Magnetic moments of Gd2Sm7Co6 (R-3)

The starting structure is that of Sm3Rh2 (R-3), with the Sm on one of its sites replaced by Gd, and Rh replaced by Co.

VASP relaxed the atoms and the lattice in PBE+U, with PBE PAW potentials (Co, Sm_3, Gd), a 520 eV cutoff, Gaussian smearing of 0.1 eV, U = 6 eV on Gd f and 4×4×4 k-points along the computed cell's own vectors. The spins are collinear and spin–orbit coupling is left out, so no moment has an orbital part. An atom's moment is the part within a sphere round it, so the atoms' moments needn't add up to the cell's. In a test, a search of spin orders like the one below ended with antiparallel spins for three in four known antiferromagnets, and with parallel ones for seven in eight ferromagnets.

Computing times, on virtual CPUs of a shared server
Method | k-points | Work | Runs | Total CPU time
PBE+U (VASP) | 4×4×4 | 1 cell of 15 atoms, relaxed | 7 | 6.7 h
A total includes any relaxation, mostly from another method's geometry, and further runs for band edges, spin states, other properties or references, whose cells and meshes can differ.

The 4f electrons of Sm are frozen in the core, as in Sm³⁺, so no computed moment includes theirs. By Hund's rules the free ion has 0.71 μB, from spin and orbit together, and a crystal's field can lower that. The PBE+U formation energy is against the pure elements, each relaxed by the same method, and has no fitted corrections. In a test on known compounds, such values lay typically 0.05 eV per atom from measured enthalpies, and over 0.18 in one case of ten. It doesn't show whether the crystal is stable against other compounds.

The crystal is trigonal (R-3). Its 15-atom cell in extended XYZ format, in Å:
15
Lattice="4.4037 2.5425 5.2098 -4.4037 2.5425 5.2098 0 -5.085 5.2098" pbc="T T T"
Co -1.705 -1.797 6.138
Co 2.409 -0.578 6.138
Co -0.704 2.375 6.138
Co 1.705 1.797 9.491
Co -2.409 0.578 9.491
Co 0.704 -2.375 9.491
Sm 2.202 2.306 6.678
Sm 0.896 -3.061 6.678
Sm -3.099 0.754 6.678
Sm 3.099 -0.754 8.951
Sm -0.896 3.061 8.951
Sm -2.202 -2.306 8.951
Sm 0 0 7.815
Gd 0 0 4.517
Gd 0 0 11.113

Spin moments in μB, without the 4f electrons of Sm, in the same order of atoms:
PBE+U: −0.17 −0.17 −0.17 −0.17 −0.17 −0.17 0.04 0.04 0.04 0.04 0.04 0.04 0.04 6.97 6.97

Net spin moment of the 15-atom cell, without the 4f electrons of Sm: PBE+U gives 14.25 μB
Formation energy: PBE+U gives −0.096 eV/atom
Volume: PBE+U gives 23.33 Å³ per atom

In PBE+U the state given has antiparallel spins that don't cancel, and no gap or one of under 0.1 eV. Its spins started with sizes of 2.5 μB on Co and 7 μB on Gd. The crystal was first relaxed from a start with the spin of Gd opposed to those of the 3d metals, and two other patterns of signs were then tried at that geometry. The first state is the one given. The nearest other had antiparallel spins that cancel, and lay 8 meV per atom of Gd above it. So small a difference leaves the true order open. The relaxation kept the symmetry of the atoms and their starting spins. Any distortions of under 0.02 Å were then averaged out.